Relaxed structures from a DFT study of interstitial P in ZrO2 (P21/c)

They can include metastable forms and reference structures, such as a clean host or a free molecule. Learned potentials proposed many of the starting structures, and made any amorphous part.

A periodic cell (O48PZr24, net moment 1 μB), relaxed in HSE06:
73
Lattice="6.0144 -5.2253 -5.2696 6.0144 5.2253 -5.2696 3.4302 0 10.5104" pbc="T T T"
O 8.551 0.878 -7.069
Zr 10.296 -0.263 -6.83
Zr 7.37 -2.871 -6.402
Zr 7.347 2.422 -6.348
O 9.198 -1.946 -6.243
O 10.954 1.283 -5.423
O 11.594 -1.372 -5.241
O 6.248 -1.277 -5.156
O 6.202 4.019 -5.204
O 8.165 -3.56 -4.552
P 9.124 -0.128 -4.395
Zr 9.967 -2.545 -4.281
O 7.872 2.115 -4.344
Zr 9.788 2.893 -4.146
Zr 12.028 0.18 -3.77
Zr 6.769 0.232 -3.731
O 8.455 -1.256 -3.365
O 5.371 -3.889 -2.772
O 5.31 1.377 -2.741
O 10.513 1.403 -2.728
O 5.863 3.884 -2.577
O 10.944 -1.352 -2.524
O 5.783 -1.34 -2.512
O 7.696 -4.324 -1.851
O 7.705 0.803 -1.893
O 12.815 0.863 -1.865
O 2.492 0.797 -1.847
Zr 14.543 -0.212 -1.583
Zr 4.232 -0.242 -1.538
Zr 9.431 -0.243 -1.464
Zr 6.557 2.383 -1.162
Zr 6.496 -2.842 -1.103
O 8.288 3.443 -0.882
O 3.087 -1.761 -0.831
O 8.207 -1.713 -0.769
O 4.984 1.211 -0.141
O 10.085 1.234 -0.12
O 5.385 -1.288 0.125
O 10.547 -1.282 0.118
O 7.251 -3.534 0.785
O 7.299 1.679 0.751
O 12.398 1.729 0.786
Zr 8.973 -2.425 1.09
Zr 8.975 2.822 1.085
Zr 0.916 0.235 1.5
Zr 6.111 0.174 1.516
Zr 11.218 0.22 1.537
O 7.804 -0.921 1.832
O 12.957 -0.857 1.787
O 2.707 -0.758 1.795
O 7.767 4.315 1.793
O 9.645 -3.901 2.478
O 4.558 1.327 2.487
O 9.647 1.332 2.499
O 10.133 -1.36 2.735
O 10.104 3.869 2.719
O 4.973 -1.328 2.751
O 6.849 0.871 3.42
Zr 3.402 -0.203 3.72
Zr 8.562 -0.238 3.718
Zr 5.636 -2.831 4.147
Zr 5.657 2.376 4.144
O 7.362 -1.751 4.429
O 7.344 3.491 4.426
O 9.213 -3.934 5.109
O 4.074 1.265 5.116
O 9.179 1.26 5.123
O 4.537 -1.284 5.375
O 6.388 1.741 6.055
Zr 8.107 -2.419 6.33
Zr 8.115 2.861 6.324
Zr 5.215 0.198 6.76
O 6.942 -0.878 7.037

A periodic cell (O48PZr24, charge -1), relaxed in HSE06:
73
Lattice="6.0144 -5.2253 -5.2696 6.0144 5.2253 -5.2696 3.4302 0 10.5104" pbc="T T T"
O 8.514 0.869 -7.084
Zr 10.22 -0.281 -6.784
Zr 7.368 -2.884 -6.418
Zr 7.344 2.423 -6.358
O 9.217 -2.027 -6.319
O 10.918 1.27 -5.389
O 11.584 -1.38 -5.24
O 6.28 -1.281 -5.169
O 6.201 4.022 -5.199
O 8.157 -3.605 -4.588
O 7.856 2.115 -4.362
Zr 9.931 -2.541 -4.304
P 9.241 -0.117 -4.258
Zr 9.788 2.886 -4.133
Zr 6.841 0.233 -3.755
Zr 11.999 0.182 -3.734
O 8.437 -1.343 -3.334
O 5.361 -3.882 -2.753
O 5.327 1.364 -2.755
O 10.631 1.539 -2.664
O 5.842 3.886 -2.568
O 11.013 -1.371 -2.502
O 5.788 -1.339 -2.515
O 7.696 -4.311 -1.863
O 7.697 0.818 -1.89
O 2.476 0.755 -1.85
O 12.839 0.858 -1.832
Zr 9.427 -0.223 -1.581
Zr 14.537 -0.217 -1.584
Zr 4.238 -0.248 -1.55
Zr 6.534 2.392 -1.166
Zr 6.497 -2.842 -1.09
O 8.278 3.45 -0.887
O 3.095 -1.778 -0.84
O 8.19 -1.698 -0.761
O 4.984 1.195 -0.153
O 10.084 1.239 -0.128
O 5.376 -1.299 0.135
O 10.548 -1.285 0.094
O 7.248 -3.538 0.779
O 7.286 1.688 0.751
O 12.403 1.746 0.803
Zr 8.966 -2.405 1.067
Zr 8.964 2.816 1.075
Zr 0.892 0.232 1.509
Zr 6.097 0.183 1.52
Zr 11.206 0.219 1.501
O 7.789 -0.921 1.836
O 2.686 -0.776 1.801
O 12.947 -0.848 1.771
O 7.766 4.317 1.793
O 9.647 -3.896 2.475
O 4.544 1.343 2.479
O 9.631 1.331 2.484
O 10.129 -1.357 2.715
O 10.104 3.862 2.712
O 4.976 -1.259 2.765
O 6.85 0.876 3.419
Zr 3.398 -0.195 3.717
Zr 8.572 -0.231 3.71
Zr 5.655 2.381 4.146
Zr 5.651 -2.797 4.173
O 7.387 -1.736 4.437
O 7.361 3.471 4.43
O 9.2 -3.934 5.116
O 4.071 1.265 5.114
O 9.186 1.254 5.116
O 4.531 -1.279 5.375
O 6.385 1.741 6.071
Zr 8.128 -2.413 6.338
Zr 8.114 2.859 6.339
Zr 5.212 0.197 6.76
O 6.945 -0.879 7.027

A periodic cell (O48PZr24, charge -2, net moment 1 μB), relaxed in HSE06:
73
Lattice="6.0144 -5.2253 -5.2696 6.0144 5.2253 -5.2696 3.4302 0 10.5104" pbc="T T T"
O 8.525 0.89 -7.113
Zr 10.244 -0.236 -6.783
Zr 7.378 -2.881 -6.412
Zr 7.319 2.403 -6.354
O 9.208 -1.977 -6.296
O 11.104 1.3 -5.474
O 11.56 -1.355 -5.223
O 6.263 -1.306 -5.168
O 6.195 4.024 -5.206
O 8.162 -3.614 -4.602
O 7.769 2.127 -4.352
Zr 9.871 -2.441 -4.251
P 9.197 0.05 -4.324
Zr 9.773 2.798 -4.176
Zr 12.048 0.201 -3.773
Zr 6.834 0.183 -3.725
O 8.35 -1.48 -3.157
O 5.39 -3.882 -2.798
O 5.293 1.369 -2.729
O 10.664 1.498 -2.675
O 5.846 3.891 -2.559
O 11.037 -1.361 -2.522
O 5.753 -1.336 -2.506
O 7.726 -4.32 -1.88
O 7.665 0.829 -1.858
O 2.477 0.754 -1.845
O 12.867 0.867 -1.842
Zr 9.401 -0.234 -1.655
Zr 14.546 -0.219 -1.586
Zr 4.232 -0.245 -1.519
Zr 6.496 2.389 -1.15
Zr 6.579 -2.807 -1.138
O 8.262 3.449 -0.876
O 3.083 -1.809 -0.843
O 8.207 -1.641 -0.681
O 4.957 1.214 -0.134
O 10.082 1.242 -0.134
O 5.373 -1.293 0.127
O 10.584 -1.291 0.092
O 7.318 -3.535 0.782
O 7.271 1.692 0.768
O 12.407 1.731 0.79
Zr 8.989 -2.385 1.087
Zr 8.964 2.801 1.063
Zr 0.917 0.218 1.496
Zr 6.061 0.186 1.515
Zr 11.209 0.212 1.489
O 2.689 -0.818 1.798
O 12.957 -0.847 1.768
O 7.783 4.321 1.782
O 7.775 -0.918 1.856
O 9.667 -3.897 2.479
O 9.625 1.32 2.483
O 4.53 1.352 2.486
O 10.133 -1.349 2.719
O 10.106 3.851 2.709
O 4.98 -1.286 2.764
O 6.831 0.869 3.428
Zr 3.409 -0.218 3.703
Zr 8.551 -0.236 3.712
Zr 5.647 2.389 4.142
Zr 5.648 -2.814 4.166
O 7.373 -1.74 4.443
O 7.37 3.463 4.422
O 9.205 -3.939 5.097
O 9.153 1.233 5.113
O 4.08 1.257 5.113
O 4.533 -1.286 5.37
O 6.385 1.745 6.08
Zr 8.123 -2.421 6.336
Zr 8.123 2.85 6.348
Zr 5.215 0.195 6.756
O 6.935 -0.887 7.032

A periodic cell (O48PZr24, charge -3), relaxed in HSE06:
73
Lattice="6.0144 -5.2253 -5.2696 6.0144 5.2253 -5.2696 3.4302 0 10.5104" pbc="T T T"
O 8.537 0.923 -7.159
Zr 10.279 -0.178 -6.783
Zr 7.387 -2.881 -6.415
Zr 7.3 2.387 -6.352
O 9.194 -1.942 -6.274
O 11.246 1.357 -5.572
O 6.268 -1.321 -5.155
O 11.56 -1.336 -5.222
O 6.183 4.023 -5.216
O 8.149 -3.612 -4.605
P 9.244 0.158 -4.411
O 7.693 2.132 -4.339
Zr 9.771 -2.355 -4.206
Zr 9.772 2.738 -4.223
Zr 12.064 0.233 -3.833
Zr 6.885 0.151 -3.706
O 5.41 -3.892 -2.858
O 8.233 -1.675 -2.893
O 5.289 1.354 -2.723
O 10.67 1.467 -2.676
O 5.849 3.885 -2.559
O 11.03 -1.356 -2.523
O 5.716 -1.325 -2.51
O 7.739 -4.354 -1.888
O 7.668 0.846 -1.869
O 12.89 0.893 -1.88
O 2.482 0.757 -1.845
Zr 9.388 -0.257 -1.688
Zr 14.54 -0.223 -1.596
Zr 4.231 -0.244 -1.501
Zr 6.731 -2.724 -1.219
Zr 6.465 2.387 -1.139
O 8.255 3.438 -0.87
O 3.059 -1.816 -0.84
O 8.189 -1.488 -0.521
O 4.934 1.24 -0.126
O 10.088 1.232 -0.138
O 5.365 -1.268 0.119
O 10.608 -1.313 0.104
O 7.387 -3.535 0.759
O 7.271 1.672 0.764
O 12.422 1.703 0.761
Zr 9.001 -2.365 1.128
Zr 8.957 2.791 1.055
Zr 0.926 0.196 1.48
Zr 6.035 0.192 1.514
Zr 11.221 0.208 1.483
O 2.69 -0.85 1.792
O 12.961 -0.86 1.772
O 7.779 4.314 1.77
O 7.741 -0.943 1.926
O 9.684 -3.904 2.479
O 9.617 1.309 2.478
O 4.519 1.353 2.489
O 10.132 -1.343 2.734
O 10.095 3.84 2.708
O 4.985 -1.304 2.765
O 6.823 0.879 3.431
Zr 3.413 -0.241 3.691
Zr 8.533 -0.24 3.724
Zr 5.636 2.388 4.138
Zr 5.646 -2.831 4.157
O 7.363 3.468 4.422
O 7.358 -1.73 4.47
O 9.207 -3.944 5.067
O 9.133 1.222 5.109
O 4.084 1.251 5.107
O 4.53 -1.297 5.37
O 6.393 1.731 6.081
Zr 8.124 -2.423 6.336
Zr 8.133 2.837 6.353
Zr 5.216 0.189 6.751
O 6.907 -0.914 7.045

A periodic cell (O48PZr24, net moment 1 μB), relaxed in HSE06:
73
Lattice="6.0144 -5.2253 -5.2696 6.0144 5.2253 -5.2696 3.4302 0 10.5104" pbc="T T T"
O 8.438 0.789 -7.031
Zr 10.226 -0.221 -6.784
Zr 7.312 -2.77 -6.398
Zr 7.357 2.394 -6.342
O 9.054 -1.724 -5.999
O 10.958 1.261 -5.324
O 6.287 -1.296 -5.142
O 11.462 -1.228 -5.14
O 6.107 3.834 -5.135
O 8.299 -3.572 -4.427
O 8.118 1.785 -4.393
Zr 9.973 -2.299 -4.154
Zr 9.932 2.729 -4.206
Zr 6.954 0.202 -3.739
Zr 12.145 0.236 -3.717
Zr 6.633 -5.038 -3.637
O 8.694 -0.879 -3.438
O 5.401 1.319 -2.762
O 10.545 1.335 -2.741
O 5.125 -3.827 -2.624
O 5.891 -1.344 -2.535
O 11.018 -1.321 -2.517
O 5.778 3.828 -2.48
O 2.613 1.041 -1.904
O 7.616 -4.39 -1.826
O 7.709 0.859 -1.817
O 12.865 0.903 -1.82
Zr 4.327 -0.183 -1.548
Zr 9.422 -0.219 -1.522
Zr 14.568 -0.23 -1.502
Zr 6.496 -2.831 -1.122
Zr 6.553 2.394 -1.122
O 3.165 -1.928 -0.889
O 8.271 3.51 -0.862
O 8.247 -1.756 -0.835
O 10.089 1.281 -0.129
O 5.053 1.35 -0.129
O 5.447 -1.266 0.11
O 10.539 -1.263 0.117
P 2.58 0.116 0.245
O 7.262 -3.472 0.806
O 12.395 1.744 0.809
O 7.309 1.758 0.81
Zr 8.974 -2.386 1.083
Zr 9.009 2.843 1.098
Zr 6.096 0.235 1.507
Zr 11.218 0.232 1.531
O 2.696 -0.755 1.705
O 7.798 -0.866 1.802
O 12.911 -0.891 1.826
O 7.84 4.362 1.828
O 9.663 -3.872 2.507
O 4.51 1.364 2.497
O 9.633 1.374 2.501
O 4.927 -1.344 2.735
O 10.092 -1.345 2.737
O 10.156 3.907 2.778
O 6.82 0.878 3.414
Zr 3.407 -0.171 3.748
Zr 8.537 -0.204 3.729
Zr 5.638 2.395 4.15
Zr 5.644 -2.817 4.171
O 7.293 3.507 4.437
O 7.357 -1.707 4.461
O 9.197 -3.916 5.136
O 9.222 1.218 5.145
O 4.038 1.267 5.136
O 4.553 -1.251 5.382
O 6.369 1.701 6.008
Zr 8.116 -2.379 6.381
Zr 8.068 2.789 6.366
Zr 5.208 0.223 6.801
O 6.942 -0.855 7.095

A periodic cell (O48PZr24, charge +5), relaxed in DD-RSH-CAM:
73
Lattice="6.0144 -5.2253 -5.2696 6.0144 5.2253 -5.2696 3.4302 0 10.5104" pbc="T T T"
O 8.519 0.909 -6.96
Zr 10.15 -0.127 -6.752
Zr 7.371 -2.76 -6.408
O 9.097 -1.719 -6.059
O 11.007 1.28 -5.391
O 11.429 -1.3 -5.244
O 6.28 4.072 -5.213
O 6.185 -1.228 -5.145
O 8.07 -3.367 -4.441
Zr 9.803 -2.305 -4.146
Zr 6.81 -4.757 -3.896
Zr 12.157 0.187 -3.754
O 8.045 2.103 -3.822
Zr 6.814 0.109 -3.61
O 8.657 -0.719 -3.501
P 7.82 3.278 -2.892
O 5.366 -3.896 -2.767
O 10.582 1.382 -2.773
O 5.245 1.325 -2.667
O 6.333 3.63 -2.733
O 5.773 -1.359 -2.551
O 10.96 -1.3 -2.563
O 7.708 -4.41 -1.871
O 12.862 0.9 -1.884
O 2.474 0.863 -1.797
O 7.522 0.713 -1.688
Zr 14.567 -0.151 -1.602
Zr 4.159 -0.251 -1.538
Zr 9.395 -0.16 -1.539
O 8.315 3.221 -1.46
Zr 6.624 -2.83 -1.144
O 8.332 -1.786 -0.877
Zr 6.269 2.169 -0.921
O 3.1 -1.825 -0.693
O 10.067 1.302 -0.135
O 4.821 1.189 0.009
O 5.523 -1.258 0.069
O 10.593 -1.217 0.117
O 7.272 -3.459 0.764
O 12.381 1.714 0.763
O 7.271 1.779 0.78
Zr 4.201 -2.429 0.996
Zr 8.989 -2.361 1.089
Zr 9.051 2.764 1.151
Zr 11.257 0.199 1.51
Zr 6.14 0.222 1.609
O 2.593 -0.827 1.717
O 7.837 4.338 1.724
O 7.829 -0.86 1.857
O 13.129 -0.854 1.889
O 9.669 -3.85 2.461
O 9.716 1.368 2.505
O 4.513 1.388 2.56
O 4.95 -1.272 2.686
O 10.145 -1.297 2.744
O 10.114 3.885 2.704
O 6.876 0.95 3.421
Zr 8.566 -0.197 3.747
Zr 3.526 0.013 3.745
Zr 5.636 -2.827 4.138
Zr 5.668 2.487 4.138
Zr 10.752 2.534 4.093
O 7.4 3.522 4.431
O 7.283 -1.651 4.475
O 9.187 -3.852 5.066
O 4.132 1.34 5.147
O 9.401 1.345 5.205
O 4.36 -1.226 5.328
O 6.425 1.741 6.034
Zr 8.033 -2.352 6.316
Zr 8.088 2.79 6.255
Zr 5.195 0.253 6.775
O 6.841 -0.916 7.136

A periodic cell (O48PZr24, charge +4, net moment 1 μB), relaxed in DD-RSH-CAM:
73
Lattice="6.0144 -5.2253 -5.2696 6.0144 5.2253 -5.2696 3.4302 0 10.5104" pbc="T T T"
O 8.544 0.99 -7.099
Zr 10.192 -0.218 -6.785
Zr 7.284 2.411 -6.365
O 9.027 -1.708 -6.025
O 10.953 1.245 -5.371
O 11.393 -1.353 -5.183
O 6.252 -1.271 -5.192
O 6.153 3.916 -5.135
O 8.187 -3.595 -4.488
O 8.187 1.828 -4.509
Zr 9.982 2.748 -4.182
Zr 9.897 -2.313 -4.117
Zr 7.042 0.251 -3.81
Zr 6.7 -5.059 -3.694
Zr 12.13 0.196 -3.741
O 8.688 -0.878 -3.467
O 10.564 1.343 -2.762
O 5.291 -3.869 -2.734
O 5.39 1.32 -2.714
O 5.971 -1.411 -2.648
O 10.984 -1.318 -2.516
O 5.782 3.889 -2.532
O 7.671 -4.42 -1.886
O 7.72 0.89 -1.917
O 12.885 0.911 -1.898
Zr 4.558 -0.319 -1.78
Zr 9.42 -0.222 -1.523
Zr 14.539 -0.228 -1.542
O 2.504 0.803 -1.485
Zr 6.661 2.492 -1.199
Zr 6.577 -2.889 -1.104
O 8.295 3.489 -0.94
O 8.264 -1.758 -0.829
O 3.027 -1.3 -0.622
O 10.062 1.276 -0.138
O 5.498 -1.38 0.024
O 10.541 -1.266 0.12
P 2.756 0.225 0.075
O 4.303 0.803 0.068
O 7.316 -3.567 0.747
O 7.053 1.706 0.651
O 12.411 1.686 0.72
Zr 8.984 -2.397 1.078
Zr 8.961 2.803 1.079
Zr 11.206 0.238 1.504
O 2.791 -0.599 1.57
Zr 6.082 0.145 1.577
O 7.761 -0.915 1.833
O 7.786 4.272 1.824
O 12.89 -0.9 1.863
O 9.753 -3.868 2.501
O 9.62 1.373 2.483
O 4.527 1.395 2.551
O 4.908 -1.336 2.717
O 10.076 -1.298 2.722
O 10.104 3.887 2.755
O 6.83 0.908 3.387
Zr 8.51 -0.199 3.714
Zr 3.437 -0.101 3.722
Zr 5.64 -2.85 4.148
Zr 10.702 -2.687 4.112
Zr 5.633 2.41 4.17
O 7.314 -1.687 4.47
O 7.312 3.511 4.492
O 9.213 -3.928 5.133
O 4.089 1.258 5.144
O 9.27 1.268 5.122
O 4.487 -1.267 5.41
O 6.395 1.649 6.109
Zr 8.1 -2.44 6.276
Zr 8.034 2.824 6.353
Zr 5.162 0.153 6.781
O 6.913 -0.959 7.166

A periodic cell (O48PZr24, charge +3), relaxed in DD-RSH-CAM:
73
Lattice="6.0144 -5.2253 -5.2696 6.0144 5.2253 -5.2696 3.4302 0 10.5104" pbc="T T T"
O 8.558 0.925 -7.087
Zr 10.271 -0.221 -6.767
Zr 7.38 -2.825 -6.353
O 9.154 -1.866 -6.109
O 11.055 1.41 -5.468
O 6.244 3.947 -5.159
O 6.232 -1.259 -5.1
O 11.49 -1.294 -5.142
O 8.24 1.487 -4.494
O 8.133 -3.502 -4.445
P 9.296 0.325 -4.39
Zr 9.925 -2.579 -4.233
Zr 4.7 -2.427 -4.119
Zr 12.254 0.183 -3.829
O 8.564 -0.796 -3.553
Zr 6.598 0.205 -3.641
O 10.192 1.008 -3.22
O 5.418 -3.884 -2.773
O 5.243 1.373 -2.722
O 10.809 -1.43 -2.513
O 5.792 -1.324 -2.491
O 5.843 3.879 -2.528
O 7.745 -4.334 -1.872
O 7.649 0.887 -1.908
O 12.696 0.907 -1.938
O 2.487 0.855 -1.818
Zr 4.175 -0.193 -1.511
Zr 14.556 -0.207 -1.53
Zr 9.399 -0.247 -1.423
Zr 6.569 -2.857 -1.154
Zr 6.537 2.426 -1.122
O 8.207 -1.674 -0.787
O 8.232 3.528 -0.778
O 3.01 -1.693 -0.729
O 10.127 1.285 -0.221
O 4.975 1.296 -0.119
O 10.53 -1.264 0.149
O 5.401 -1.18 0.119
O 7.351 -3.55 0.723
O 7.336 1.685 0.74
O 12.436 1.721 0.813
Zr 9.021 -2.412 1.117
Zr 3.93 -2.19 1.051
Zr 9.015 2.824 1.067
Zr 0.908 0.204 1.53
Zr 6.198 0.237 1.524
Zr 11.245 0.203 1.541
O 2.631 -0.917 1.846
O 7.813 -0.945 1.886
O 12.931 -0.869 1.861
O 7.806 4.288 1.86
O 9.65 -3.889 2.492
O 4.575 1.227 2.477
O 9.68 1.34 2.479
O 10.09 3.876 2.746
O 4.954 -1.507 2.754
O 10.139 -1.335 2.781
O 6.896 0.918 3.407
Zr 3.413 -0.229 3.731
Zr 8.583 -0.215 3.735
Zr 5.645 2.377 4.143
Zr 10.748 2.423 4.073
Zr 5.751 -2.759 4.266
O 7.39 -1.695 4.518
O 7.309 3.574 4.484
O 9.221 -3.957 5.122
O 4.099 1.273 5.11
O 9.263 1.308 5.164
O 4.553 -1.263 5.393
O 6.401 1.728 6.038
Zr 8.064 2.895 6.349
Zr 5.225 0.235 6.78
O 6.933 -0.89 7.119

A periodic cell (O48PZr24, charge +2, net moment 1 μB), relaxed in DD-RSH-CAM:
73
Lattice="6.0144 -5.2253 -5.2696 6.0144 5.2253 -5.2696 3.4302 0 10.5104" pbc="T T T"
O 8.489 0.828 -7.073
Zr 10.169 -0.239 -6.741
Zr 7.36 2.38 -6.362
O 9.039 -1.728 -5.976
O 10.966 1.269 -5.368
O 6.258 -1.29 -5.146
O 11.423 -1.227 -5.122
O 6.155 3.918 -5.085
O 8.266 -3.651 -4.43
O 8.14 1.739 -4.437
Zr 9.936 2.683 -4.225
Zr 9.98 -2.295 -4.126
Zr 6.962 0.205 -3.745
Zr 12.163 0.227 -3.721
Zr 6.57 -5.058 -3.606
O 8.67 -0.922 -3.414
O 5.404 1.325 -2.766
O 10.57 1.313 -2.767
O 5.229 -3.853 -2.703
O 5.861 -1.359 -2.537
O 11.006 -1.334 -2.503
O 5.766 3.88 -2.466
O 7.633 -4.359 -1.897
O 7.722 0.886 -1.856
O 2.568 0.998 -1.85
O 12.886 0.923 -1.846
Zr 4.34 -0.197 -1.572
Zr 9.421 -0.218 -1.523
Zr 14.552 -0.232 -1.518
Zr 6.524 -2.816 -1.103
Zr 6.572 2.383 -1.108
O 3.126 -1.882 -0.855
O 8.226 -1.723 -0.8
O 8.244 3.546 -0.844
O 10.109 1.285 -0.153
O 5.055 1.348 -0.135
O 5.423 -1.274 0.107
O 10.532 -1.264 0.122
P 2.736 0.145 0.329
O 7.284 -3.509 0.763
O 7.326 1.723 0.768
O 12.409 1.73 0.775
Zr 8.969 -2.377 1.089
Zr 9.007 2.834 1.098
Zr 6.106 0.233 1.506
Zr 11.23 0.228 1.5
O 2.63 -0.749 1.658
O 7.77 -0.9 1.838
O 12.93 -0.907 1.852
O 7.821 4.324 1.86
O 9.661 -3.864 2.512
O 4.505 1.35 2.484
O 9.669 1.359 2.479
O 4.851 -1.344 2.733
O 10.088 -1.332 2.739
O 10.128 3.905 2.794
O 6.828 0.906 3.389
Zr 8.527 -0.193 3.717
Zr 3.41 -0.162 3.783
Zr 10.724 -2.754 4.093
Zr 5.637 -2.818 4.15
Zr 5.648 2.394 4.156
O 7.334 -1.68 4.478
O 7.324 3.504 4.475
O 9.238 1.247 5.128
O 4.06 1.273 5.13
O 9.253 -3.937 5.182
O 4.532 -1.249 5.4
O 6.382 1.689 6.019
Zr 8.066 -2.344 6.348
Zr 8.058 2.773 6.355
Zr 5.192 0.223 6.813
O 6.92 -0.859 7.117

A periodic cell (O48PZr24, charge +1), relaxed in DD-RSH-CAM:
73
Lattice="6.0144 -5.2253 -5.2696 6.0144 5.2253 -5.2696 3.4302 0 10.5104" pbc="T T T"
O 8.494 0.833 -7.077
Zr 10.199 -0.223 -6.755
Zr 7.303 -2.759 -6.396
Zr 7.362 2.379 -6.35
O 9.049 -1.7 -5.989
O 10.966 1.274 -5.366
O 6.263 -1.3 -5.134
O 11.433 -1.223 -5.128
O 6.081 3.861 -5.084
O 8.301 -3.588 -4.433
O 8.132 1.745 -4.432
Zr 9.924 2.732 -4.215
Zr 9.966 -2.307 -4.139
Zr 6.64 -5.09 -3.658
Zr 6.96 0.203 -3.741
Zr 12.151 0.236 -3.724
O 8.675 -0.908 -3.415
O 5.404 1.321 -2.765
O 10.565 1.33 -2.769
O 5.248 -3.856 -2.712
O 5.869 -1.358 -2.527
O 10.997 -1.326 -2.506
O 5.766 3.866 -2.467
O 7.642 -4.36 -1.879
O 7.724 0.889 -1.853
O 2.598 1.041 -1.883
O 12.881 0.927 -1.847
Zr 4.328 -0.184 -1.542
Zr 9.417 -0.219 -1.524
Zr 14.547 -0.236 -1.505
Zr 6.518 -2.83 -1.118
Zr 6.57 2.389 -1.113
O 3.142 -1.91 -0.86
O 8.226 -1.724 -0.802
O 8.253 3.54 -0.837
O 10.11 1.282 -0.151
O 5.075 1.347 -0.136
O 5.433 -1.272 0.115
O 10.526 -1.265 0.128
P 2.596 0.124 0.24
O 7.284 -3.51 0.766
O 7.336 1.723 0.771
O 12.409 1.726 0.781
Zr 8.968 -2.382 1.089
Zr 9.006 2.84 1.102
Zr 6.101 0.236 1.505
Zr 11.228 0.229 1.509
O 2.665 -0.754 1.7
O 7.774 -0.901 1.836
O 12.913 -0.919 1.855
O 7.816 4.327 1.862
O 9.67 -3.866 2.513
O 4.527 1.36 2.491
O 9.671 1.362 2.484
O 4.892 -1.337 2.745
O 10.087 -1.334 2.75
O 10.128 3.907 2.807
O 6.842 0.912 3.383
Zr 8.524 -0.204 3.724
Zr 3.402 -0.164 3.759
Zr 5.637 2.388 4.146
Zr 5.642 -2.816 4.157
O 7.335 -1.681 4.489
O 7.285 3.517 4.473
O 9.24 1.223 5.128
O 4.052 1.272 5.127
O 9.217 -3.93 5.165
O 4.535 -1.253 5.405
O 6.38 1.664 5.993
Zr 8.084 -2.361 6.371
Zr 8.037 2.767 6.371
Zr 5.197 0.219 6.812
O 6.92 -0.868 7.129

A periodic cell (O48PZr24, net moment 1 μB), relaxed in DD-RSH-CAM:
73
Lattice="6.0144 -5.2253 -5.2696 6.0144 5.2253 -5.2696 3.4302 0 10.5104" pbc="T T T"
O 8.563 0.901 -7.089
Zr 10.288 -0.264 -6.822
Zr 7.376 -2.878 -6.406
Zr 7.356 2.425 -6.347
O 9.181 -1.93 -6.211
O 10.978 1.279 -5.438
O 11.584 -1.386 -5.228
O 6.184 4.018 -5.191
O 6.226 -1.278 -5.144
O 8.178 -3.587 -4.57
P 9.108 -0.142 -4.381
O 7.893 2.104 -4.373
Zr 9.969 -2.561 -4.283
Zr 9.787 2.903 -4.143
Zr 12.034 0.185 -3.771
Zr 6.76 0.232 -3.73
O 8.459 -1.269 -3.367
O 5.383 -3.888 -2.782
O 5.319 1.382 -2.749
O 10.537 1.413 -2.739
O 5.846 3.893 -2.564
O 5.774 -1.335 -2.505
O 10.929 -1.345 -2.512
O 7.71 -4.3 -1.876
O 2.511 0.824 -1.876
O 7.713 0.811 -1.912
O 12.834 0.891 -1.893
Zr 14.537 -0.215 -1.584
Zr 4.23 -0.243 -1.54
Zr 9.423 -0.241 -1.456
Zr 6.56 2.384 -1.163
Zr 6.505 -2.846 -1.107
O 8.271 3.467 -0.855
O 3.076 -1.728 -0.81
O 8.195 -1.695 -0.753
O 4.996 1.21 -0.152
O 10.101 1.238 -0.135
O 5.375 -1.289 0.137
O 10.527 -1.284 0.132
O 7.315 1.653 0.725
O 7.27 -3.555 0.756
O 12.414 1.7 0.759
Zr 8.969 -2.425 1.091
Zr 8.969 2.823 1.088
Zr 0.917 0.236 1.501
Zr 6.12 0.175 1.514
Zr 11.222 0.221 1.534
O 12.938 -0.881 1.815
O 2.688 -0.781 1.825
O 7.751 4.291 1.817
O 7.787 -0.949 1.857
O 9.662 -3.904 2.465
O 4.575 1.324 2.475
O 9.663 1.328 2.485
O 10.118 -1.359 2.749
O 10.087 3.872 2.732
O 4.958 -1.32 2.765
O 6.87 0.898 3.391
Zr 3.396 -0.205 3.724
Zr 8.557 -0.241 3.721
Zr 5.643 -2.832 4.143
Zr 5.664 2.376 4.139
O 7.343 -1.724 4.456
O 7.323 3.52 4.453
O 9.227 -3.933 5.095
O 4.091 1.266 5.103
O 9.194 1.261 5.114
O 4.52 -1.287 5.388
O 6.404 1.716 6.025
Zr 8.099 -2.418 6.33
Zr 8.109 2.866 6.327
Zr 5.222 0.199 6.757
O 6.923 -0.906 7.063
